Relaxed structures: Ni4AgSe8

A uniaxial stress strained Ni4AgSe8 along [111]. Positive strain is tensile. Indices refer to the conventional cell of the ordered crystal (F-43m). The atoms and the rest of the lattice relaxed, so that the only stress is the imposed one.

Ni4AgSe8 (F-43m), relaxed in r2SCAN (our DFT code):
{"group": "F-43m", "cell": {"a": 10.175}, "sites": [["Ag", "4a", 0, 0, 0], ["Ni", "16e", 0.1222, 0.1222, 0.6222], ["Se", "16e", 0.1122, 0.1122, 0.3878], ["Se", "16e", 0.142, 0.142, 0.858]]}

Ni4AgSe8 (F-43m), relaxed in r2SCAN+rVV10 (our DFT code):
{"group": "F-43m", "cell": {"a": 10.112}, "sites": [["Ag", "4a", 0, 0, 0], ["Ni", "16e", 0.1221, 0.1221, 0.6221], ["Se", "16e", 0.1134, 0.1134, 0.3866], ["Se", "16e", 0.1418, 0.1418, 0.8582]]}

Ni4AgSe8 (F-43m), relaxed in HISS (our DFT code):
{"group": "F-43m", "cell": {"a": 10.106}, "sites": [["Ag", "4a", 0, 0, 0], ["Ni", "16e", 0.1223, 0.1223, 0.3777], ["Se", "16e", 0.1112, 0.1112, 0.6112], ["Se", "16e", 0.1427, 0.1427, 0.1427]]}

Ni4AgSe8 (F-43m), relaxed in HSE06 (our DFT code):
{"group": "F-43m", "cell": {"a": 10.162}, "sites": [["Ag", "4a", 0, 0, 0], ["Ni", "16e", 0.1222, 0.1222, 0.3778], ["Se", "16e", 0.1111, 0.1111, 0.6111], ["Se", "16e", 0.1427, 0.1427, 0.1427]]}

Ni4AgSe8 (F-43m), relaxed in LDA (CP2K):
{"group": "F-43m", "cell": {"a": 9.987}, "sites": [["Ag", "4a", 0, 0, 0], ["Ni", "16e", 0.1223, 0.1223, 0.6223], ["Se", "16e", 0.1132, 0.1132, 0.3868], ["Se", "16e", 0.1422, 0.1422, 0.8578]]}

Ni4AgSe8 (F-43m), +0.8% uniaxial strain along [111], relaxed in r2SCAN (our DFT code):
{"group": "R3m", "cell": {"a": 7.175, "c": 17.764}, "sites": [["Ag", "3a", 0, 0, 0.9985], ["Ni", "3a", 0, 0, 0.6224], ["Ni", "9b", 0.0076, 0.5038, 0.126], ["Se", "3a", 0, 0, 0.3884], ["Se", "3a", 0, 0, 0.8577], ["Se", "9b", 0.0449, 0.5224, 0.3808], ["Se", "9b", 0.1838, 0.3676, 0.2042]]}

Ni4AgSe8 (F-43m), +0.8% uniaxial strain along [111], relaxed in PBEsol (our DFT code):
{"group": "R3m", "cell": {"a": 7.099, "c": 17.579}, "sites": [["Ag", "3a", 0, 0, 0.9986], ["Ni", "3a", 0, 0, 0.6224], ["Ni", "9b", 0.008, 0.504, 0.1261], ["Se", "3a", 0, 0, 0.3879], ["Se", "3a", 0, 0, 0.8575], ["Se", "9b", 0.0456, 0.5228, 0.3809], ["Se", "9b", 0.1835, 0.3669, 0.2043]]}

Ni4AgSe8 (F-43m), +0.8% uniaxial strain along [111], relaxed in r2SCAN+rVV10 (our DFT code):
{"group": "R3m", "cell": {"a": 7.13, "c": 17.654}, "sites": [["Ag", "3a", 0, 0, 0.9985], ["Ni", "3a", 0, 0, 0.6223], ["Ni", "9b", 0.008, 0.504, 0.1261], ["Se", "3a", 0, 0, 0.3871], ["Se", "3a", 0, 0, 0.8579], ["Se", "9b", 0.0444, 0.5222, 0.3807], ["Se", "9b", 0.1822, 0.3643, 0.2046]]}

Ni4AgSe8 (F-43m), +0.8% uniaxial strain along [111], relaxed in HSE06 (our DFT code):
{"group": "R3m", "cell": {"a": 7.168, "c": 17.741}, "sites": [["Ag", "3a", 0, 0, 0.9985], ["Ni", "3a", 0, 0, 0.6224], ["Ni", "9b", 0.0074, 0.5037, 0.126], ["Se", "3a", 0, 0, 0.3896], ["Se", "3a", 0, 0, 0.857], ["Se", "9b", 0.0468, 0.5234, 0.3809], ["Se", "9b", 0.1852, 0.3704, 0.2038]]}

Ni4AgSe8 (F-43m), +1.6% uniaxial strain along [111], relaxed in r2SCAN (our DFT code):
{"group": "R3m", "cell": {"a": 7.156, "c": 17.905}, "sites": [["Ag", "3a", 0, 0, 0.9971], ["Ni", "3a", 0, 0, 0.6227], ["Ni", "9b", 0.0078, 0.5039, 0.1262], ["Se", "3a", 0, 0, 0.3889], ["Se", "3a", 0, 0, 0.8574], ["Se", "9b", 0.0445, 0.5222, 0.3809], ["Se", "9b", 0.1838, 0.3676, 0.2043]]}

Ni4AgSe8 (F-43m), +1.6% uniaxial strain along [111], relaxed in PBEsol (our DFT code):
{"group": "R3m", "cell": {"a": 7.079, "c": 17.719}, "sites": [["Ag", "3a", 0, 0, 0.0028], ["Ni", "3a", 0, 0, 0.3773], ["Ni", "9b", 0.1707, 0.3415, 0.2072], ["Se", "3a", 0, 0, 0.1427], ["Se", "3a", 0, 0, 0.6117], ["Se", "9b", 0.0339, 0.5169, 0.1289], ["Se", "9b", 0.1893, 0.3786, 0.9523]]}

Ni4AgSe8 (F-43m), +1.6% uniaxial strain along [111], relaxed in r2SCAN+rVV10 (our DFT code):
{"group": "R3m", "cell": {"a": 7.111, "c": 17.795}, "sites": [["Ag", "3a", 0, 0, 0.997], ["Ni", "3a", 0, 0, 0.6226], ["Ni", "9b", 0.0081, 0.504, 0.1262], ["Se", "3a", 0, 0, 0.3876], ["Se", "3a", 0, 0, 0.8576], ["Se", "9b", 0.044, 0.522, 0.3809], ["Se", "9b", 0.1822, 0.3644, 0.2047]]}

Ni4AgSe8 (F-43m), +1.6% uniaxial strain along [111], relaxed in HSE06 (our DFT code):
{"group": "R3m", "cell": {"a": 7.152, "c": 17.882}, "sites": [["Ag", "3a", 0, 0, 0.0029], ["Ni", "3a", 0, 0, 0.3774], ["Ni", "9b", 0.1704, 0.3408, 0.2072], ["Se", "3a", 0, 0, 0.1434], ["Se", "3a", 0, 0, 0.6097], ["Se", "9b", 0.0372, 0.5186, 0.1294], ["Se", "9b", 0.1899, 0.3798, 0.9523]]}

Ni4AgSe8 (F-43m), +2.4% uniaxial strain along [111], relaxed in r2SCAN (our DFT code):
{"group": "R3m", "cell": {"a": 7.137, "c": 18.046}, "sites": [["Ag", "3a", 0, 0, 0.9957], ["Ni", "3a", 0, 0, 0.6229], ["Ni", "9b", 0.0079, 0.5039, 0.1263], ["Se", "3a", 0, 0, 0.3895], ["Se", "3a", 0, 0, 0.8571], ["Se", "9b", 0.0441, 0.522, 0.381], ["Se", "9b", 0.1838, 0.3676, 0.2044]]}

Ni4AgSe8 (F-43m), +2.4% uniaxial strain along [111], relaxed in PBEsol (our DFT code):
{"group": "R3m", "cell": {"a": 7.058, "c": 17.858}, "sites": [["Ag", "3a", 0, 0, 0.9959], ["Ni", "3a", 0, 0, 0.623], ["Ni", "9b", 0.0083, 0.5042, 0.1262], ["Se", "3a", 0, 0, 0.3887], ["Se", "3a", 0, 0, 0.8571], ["Se", "9b", 0.0449, 0.5225, 0.3811], ["Se", "9b", 0.1837, 0.3674, 0.2045]]}

Ni4AgSe8 (F-43m), +2.4% uniaxial strain along [111], relaxed in r2SCAN+rVV10 (our DFT code):
{"group": "R3m", "cell": {"a": 7.091, "c": 17.935}, "sites": [["Ag", "3a", 0, 0, 0.9956], ["Ni", "3a", 0, 0, 0.6229], ["Ni", "9b", 0.0083, 0.5041, 0.1263], ["Se", "3a", 0, 0, 0.3881], ["Se", "3a", 0, 0, 0.8573], ["Se", "9b", 0.0436, 0.5218, 0.381], ["Se", "9b", 0.1822, 0.3645, 0.2048]]}

Ni4AgSe8 (F-43m), +2.4% uniaxial strain along [111], relaxed in HISS (our DFT code):
{"group": "R3m", "cell": {"a": 7.096, "c": 17.923}, "sites": [["Ag", "3a", 0, 0, 0.9957], ["Ni", "3a", 0, 0, 0.6227], ["Ni", "9b", 0.0072, 0.5036, 0.1263], ["Se", "3a", 0, 0, 0.3913], ["Se", "3a", 0, 0, 0.8562], ["Se", "9b", 0.0465, 0.5233, 0.381], ["Se", "9b", 0.1851, 0.3702, 0.2041]]}

Ni4AgSe8 (F-43m), +2.4% uniaxial strain along [111], relaxed in HSE06 (our DFT code):
{"group": "R3m", "cell": {"a": 7.135, "c": 18.023}, "sites": [["Ag", "3a", 0, 0, 0.9957], ["Ni", "3a", 0, 0, 0.6227], ["Ni", "9b", 0.0075, 0.5038, 0.1263], ["Se", "3a", 0, 0, 0.3911], ["Se", "3a", 0, 0, 0.8563], ["Se", "9b", 0.0462, 0.5231, 0.381], ["Se", "9b", 0.1853, 0.3706, 0.204]]}

Ni4AgSe8 (F-43m), +2.4% uniaxial strain along [111], relaxed in LDA (CP2K):
{"group": "R3m", "cell": {"a": 6.999, "c": 17.714}, "sites": [["Ag", "3a", 0, 0, 0.0042], ["Ni", "3a", 0, 0, 0.3768], ["Ni", "9b", 0.1706, 0.3411, 0.2072], ["Se", "3a", 0, 0, 0.1429], ["Se", "3a", 0, 0, 0.6121], ["Se", "9b", 0.0322, 0.5161, 0.1286], ["Se", "9b", 0.189, 0.3781, 0.9522]]}

Ni4AgSe8 (F-43m), +2.4% uniaxial strain along [111], other dimensions held, relaxed in r2SCAN (our DFT code):
{"group": "R3m", "cell": {"a": 7.195, "c": 18.046}, "sites": [["Ag", "3a", 0, 0, 0.9968], ["Ni", "3a", 0, 0, 0.6227], ["Ni", "9b", 0.0076, 0.5038, 0.1262], ["Se", "3a", 0, 0, 0.3901], ["Se", "3a", 0, 0, 0.8572], ["Se", "9b", 0.0449, 0.5224, 0.3809], ["Se", "9b", 0.1851, 0.3701, 0.204]]}

Ni4AgSe8 (F-43m), +2.4% uniaxial strain along [111], other dimensions held, relaxed in PBEsol (our DFT code):
{"group": "R3m", "cell": {"a": 7.12, "c": 17.858}, "sites": [["Ag", "3a", 0, 0, 0.997], ["Ni", "3a", 0, 0, 0.6228], ["Ni", "9b", 0.0078, 0.5039, 0.1261], ["Se", "3a", 0, 0, 0.3897], ["Se", "3a", 0, 0, 0.8571], ["Se", "9b", 0.0457, 0.5229, 0.381], ["Se", "9b", 0.1852, 0.3704, 0.204]]}

Ni4AgSe8 (F-43m), +2.4% uniaxial strain along [111], other dimensions held, relaxed in r2SCAN+rVV10 (our DFT code):
{"group": "R3m", "cell": {"a": 7.15, "c": 17.935}, "sites": [["Ag", "3a", 0, 0, 0.9967], ["Ni", "3a", 0, 0, 0.6227], ["Ni", "9b", 0.0079, 0.5039, 0.1262], ["Se", "3a", 0, 0, 0.3888], ["Se", "3a", 0, 0, 0.8574], ["Se", "9b", 0.0443, 0.5222, 0.3809], ["Se", "9b", 0.1835, 0.3671, 0.2044]]}

Ni4AgSe8 (F-43m), +2.4% uniaxial strain along [111], other dimensions held, relaxed in HSE06 (our DFT code):
{"group": "R3m", "cell": {"a": 7.185, "c": 18.023}, "sites": [["Ag", "3a", 0, 0, 0.9967], ["Ni", "3a", 0, 0, 0.6226], ["Ni", "9b", 0.0074, 0.5037, 0.1262], ["Se", "3a", 0, 0, 0.3915], ["Se", "3a", 0, 0, 0.8564], ["Se", "9b", 0.0469, 0.5234, 0.381], ["Se", "9b", 0.1864, 0.3728, 0.2037]]}
